Relaxed structures: InAl5N5P

One point defect at a time was put into InAl5N5P: N vacancy (site 3 of 5); P-on-N antisite (site 4 of 5); Li interstitial. The perfect cell has 36 atoms. Its lattice was held, and the atoms relaxed.

InAl5N5P (Cm), relaxed in r2SCAN+D3(BJ):
{"group": "Cm", "cell": {"a": 12.05, "b": 3.261, "c": 7.869, "beta": 104.75}, "sites": [["Al", "2a", 0.0474, 0, 0.6412], ["Al", "2a", 0.1057, 0, 0.1751], ["Al", "2a", 0.2195, 0.5, 0.9329], ["Al", "2a", 0.2989, 0.5, 0.5815], ["Al", "2a", 0.441, 0, 0.8903], ["In", "2a", 0.3918, 0, 0.2827], ["N", "2a", 0.0193, 0.5, 0.1268], ["N", "2a", 0.0653, 0.5, 0.7761], ["N", "2a", 0.2302, 0, 0.0663], ["N", "2a", 0.3522, 0.5, 0.8294], ["N", "2a", 0.4126, 0.5, 0.4625], ["P", "2a", 0.1761, 0, 0.4754]]}

A neutral N vacancy (site 3 of 5) in InAl5N5P (Cm), 36-atom cell, relaxed in r2SCAN:
35
Lattice="-6.0491 -4.9072 0.0225 -6.0491 4.9072 0.0225 1.9797 0 -7.642" pbc="T T T"
Al -0.807 -1.612 -7.115
Al -6.847 0 -7.116
Al -0.807 1.612 -7.115
Al -3.571 -3.274 -6.778
Al -3.597 0 -6.838
Al -3.571 3.274 -6.778
N -2.622 -1.625 -6.336
N -8.655 0 -6.288
N -2.622 1.625 -6.336
N -5.296 -3.268 -5.901
N -5.308 0 -5.924
N -5.296 3.268 -5.901
Al -5.327 -1.638 -4.883
Al 0.714 0 -4.896
Al -5.327 1.638 -4.883
Al -2.453 -1.625 -4.432
Al -8.513 0 -4.394
Al -2.453 1.625 -4.432
P -7.21 -1.623 -3.587
P -1.168 0 -3.63
P -7.21 1.623 -3.587
N -4.054 -1.629 -3.543
N -10.116 0 -3.482
N -4.054 1.629 -3.543
In -4.196 -3.241 -2.159
In -4.196 3.241 -2.159
In -4.293 0 -2.09
Al -7.037 -1.734 -1.299
Al -0.936 0 -1.331
Al -7.037 1.734 -1.299
N -6.027 -3.293 -0.938
N -6.027 3.293 -0.938
N -8.726 -1.652 -0.47
N -2.598 0 -0.463
N -8.726 1.652 -0.47

A neutral N vacancy (site 3 of 5) in InAl5N5P (Cm), 36-atom cell, relaxed in PBEsol:
35
Lattice="-6.0512 -4.9087 0.0247 -6.0512 4.9087 0.0247 1.9832 0 -7.6428" pbc="T T T"
Al -0.809 -1.615 -7.116
Al -6.854 0 -7.112
Al -0.809 1.615 -7.116
Al -3.564 -3.275 -6.779
Al -3.589 0 -6.847
Al -3.564 3.275 -6.779
N -2.621 -1.626 -6.335
N -8.655 0 -6.285
N -2.621 1.626 -6.335
N -5.294 -3.269 -5.906
N -5.304 0 -5.932
N -5.294 3.269 -5.906
Al -5.324 -1.638 -4.886
Al 0.718 0 -4.903
Al -5.324 1.638 -4.886
Al -2.454 -1.625 -4.427
Al -8.513 0 -4.389
Al -2.454 1.625 -4.427
P -7.203 -1.624 -3.58
P -1.16 0 -3.63
P -7.203 1.624 -3.58
N -4.059 -1.624 -3.525
N -10.12 0 -3.47
N -4.059 1.624 -3.525
In -4.199 -3.244 -2.155
In -4.199 3.244 -2.155
In -4.308 0 -2.077
Al -7.028 -1.727 -1.289
Al -0.941 0 -1.332
Al -7.028 1.727 -1.289
N -6.025 -3.298 -0.942
N -6.025 3.298 -0.942
N -8.734 -1.649 -0.471
N -2.619 0 -0.473
N -8.734 1.649 -0.471

A neutral P-on-N antisite (site 4 of 5) in InAl5N5P (Cm), 36-atom cell, relaxed in r2SCAN:
36
Lattice="-6.0491 -4.9072 0.0225 -6.0491 4.9072 0.0225 1.9797 0 -7.642" pbc="T T T"
Al -6.833 0 -7.159
Al -0.817 -1.643 -7.124
Al -0.817 1.643 -7.124
Al -3.591 -3.278 -6.766
Al -3.586 0 -6.779
Al -3.591 3.278 -6.766
N -8.617 0 -6.391
N -2.634 -1.641 -6.321
N -2.634 1.641 -6.321
N -5.329 -3.263 -5.942
N -5.316 0 -5.914
N -5.329 3.263 -5.942
Al 0.52 0 -5.054
Al -5.332 -1.651 -4.879
Al -5.332 1.651 -4.879
Al -8.186 0 -4.575
Al -2.478 -1.64 -4.428
Al -2.478 1.64 -4.428
P -7.172 -1.699 -3.601
P -1.232 0 -3.628
P -7.172 1.699 -3.601
N -4.068 -1.6 -3.522
N -4.068 1.6 -3.522
P -10.066 0 -3.411
In -4.193 0 -2.153
In -4.226 -3.086 -1.982
In -4.226 3.086 -1.982
Al -7.002 -1.631 -1.303
Al -0.93 0 -1.337
Al -7.002 1.631 -1.303
N -6.086 -3.249 -0.902
N -6.048 0 -0.94
N -6.086 3.249 -0.902
N -8.688 -1.661 -0.453
N -2.664 0 -0.496
N -8.688 1.661 -0.453

A neutral P-on-N antisite (site 4 of 5) in InAl5N5P (Cm), 36-atom cell, relaxed in PBEsol:
36
Lattice="-6.0512 -4.9087 0.0247 -6.0512 4.9087 0.0247 1.9832 0 -7.6428" pbc="T T T"
Al -6.835 0 -7.163
Al -0.821 -1.643 -7.124
Al -0.821 1.643 -7.124
Al -3.584 -3.28 -6.761
Al -3.582 0 -6.776
Al -3.584 3.28 -6.761
N -8.616 0 -6.394
N -2.632 -1.641 -6.32
N -2.632 1.641 -6.32
N -5.327 -3.26 -5.947
N -5.319 0 -5.916
N -5.327 3.26 -5.947
Al 0.524 0 -5.064
Al -5.332 -1.651 -4.881
Al -5.332 1.651 -4.881
Al -8.166 0 -4.578
Al -2.479 -1.638 -4.423
Al -2.479 1.638 -4.423
P -7.166 -1.709 -3.59
P -1.217 0 -3.621
P -7.166 1.709 -3.59
N -4.072 -1.597 -3.511
N -4.072 1.597 -3.511
P -10.056 0 -3.415
In -4.2 0 -2.144
In -4.234 -3.091 -1.986
In -4.234 3.091 -1.986
Al -7.006 -1.632 -1.293
Al -0.93 0 -1.329
Al -7.006 1.632 -1.293
N -6.086 -3.25 -0.902
N -6.051 0 -0.939
N -6.086 3.25 -0.902
N -8.702 -1.663 -0.454
N -2.672 0 -0.496
N -8.702 1.663 -0.454

A neutral Li interstitial in InAl5N5P (Cm), 36-atom cell, relaxed in r2SCAN:
37
Lattice="-6.0491 -4.9072 0.0225 -6.0491 4.9072 0.0225 1.9797 0 -7.642" pbc="T T T"
Al -0.841 1.68 -7.089
Al -0.82 -1.587 -7.045
Al -6.869 0.039 -7.022
Al -3.637 -3.227 -6.801
Al -3.594 0.046 -6.736
Al -3.594 3.314 -6.736
N -2.659 -1.613 -6.304
N -8.708 0.065 -6.282
N -2.642 1.68 -6.271
N -5.355 -3.227 -5.863
N -5.319 0.052 -5.842
N -5.319 3.308 -5.842
Al -5.39 -1.563 -4.873
Al 0.659 0.016 -4.896
Al -5.374 1.68 -4.814
Al -2.562 -1.646 -4.425
Al -8.611 0.099 -4.403
Al -2.51 1.68 -4.379
P -7.321 -1.516 -3.585
P -1.271 -0.032 -3.607
N -4.156 -1.646 -3.493
N -10.205 0.099 -3.471
P -7.283 1.68 -3.539
N -4.107 1.68 -3.455
Li -6.036 -3.227 -2.991
In -4.208 0.008 -2.102
In -4.208 3.352 -2.102
In -3.891 -3.227 -1.997
Al -0.981 0.005 -1.264
Al -7.031 -1.553 -1.242
Al -6.94 1.68 -1.224
N -6.1 -3.227 -0.974
N -6.053 0.041 -0.89
N -6.053 3.319 -0.89
N -8.724 -1.579 -0.405
N -2.675 0.031 -0.428
N -8.591 1.68 -0.307

A neutral Li interstitial in InAl5N5P (Cm), 36-atom cell, relaxed in PBEsol:
37
Lattice="-6.0512 -4.9087 0.0247 -6.0512 4.9087 0.0247 1.9832 0 -7.6428" pbc="T T T"
Al -0.842 1.68 -7.09
Al -0.821 -1.584 -7.042
Al -6.872 0.037 -7.017
Al -3.633 -3.228 -6.802
Al -3.586 0.046 -6.733
Al -3.586 3.315 -6.733
N -2.657 -1.614 -6.306
N -8.708 0.067 -6.281
N -2.637 1.68 -6.273
N -5.353 -3.228 -5.864
N -5.314 0.054 -5.845
N -5.314 3.307 -5.845
Al -5.392 -1.563 -4.874
Al 0.659 0.015 -4.899
Al -5.371 1.68 -4.815
Al -2.57 -1.655 -4.421
Al -8.621 0.107 -4.397
Al -2.503 1.68 -4.376
P -7.32 -1.506 -3.581
P -1.269 -0.042 -3.606
N -4.165 -1.654 -3.472
P -7.276 1.68 -3.532
N -10.216 0.106 -3.447
N -4.106 1.68 -3.446
Li -6.034 -3.228 -3.005
In -4.212 0.012 -2.101
In -4.212 3.349 -2.101
In -3.899 -3.228 -1.984
Al -0.979 0.005 -1.264
Al -7.03 -1.553 -1.24
Al -6.941 1.68 -1.218
N -6.088 -3.228 -0.982
N -6.049 0.041 -0.892
N -6.049 3.32 -0.892
N -8.734 -1.579 -0.408
N -2.683 0.031 -0.433
N -8.604 1.68 -0.307

A neutral Li interstitial in InAl5N5P (Cm), 36-atom cell, relaxed in r2SCAN+D3(BJ):
37
Lattice="-6.0249 -4.8916 0.0238 -6.0249 4.8916 0.0238 1.9736 0 -7.618" pbc="T T T"
Al -0.838 1.675 -7.067
Al -0.816 -1.581 -7.021
Al -6.841 0.039 -6.997
Al -3.62 -3.217 -6.779
Al -3.576 0.045 -6.712
Al -3.576 3.304 -6.712
N -2.647 -1.608 -6.284
N -8.672 0.066 -6.26
N -2.63 1.675 -6.252
N -5.333 -3.217 -5.844
N -5.295 0.052 -5.822
N -5.295 3.297 -5.822
Al -5.369 -1.558 -4.858
Al 0.656 0.016 -4.882
Al -5.352 1.675 -4.798
Al -2.553 -1.644 -4.41
Al -8.577 0.101 -4.386
Al -2.498 1.675 -4.364
P -7.291 -1.509 -3.571
P -1.266 -0.034 -3.595
N -4.142 -1.645 -3.478
N -10.167 0.103 -3.454
P -7.25 1.675 -3.523
N -4.09 1.675 -3.441
Li -6.004 -3.217 -2.989
In -4.19 0.007 -2.094
In -4.19 3.342 -2.094
In -3.877 -3.217 -1.982
Al -0.977 0.006 -1.262
Al -7.001 -1.548 -1.238
Al -6.911 1.675 -1.217
N -6.073 -3.217 -0.973
N -6.027 0.04 -0.887
N -6.027 3.309 -0.887
N -8.691 -1.574 -0.403
N -2.666 0.031 -0.427
N -8.555 1.675 -0.3
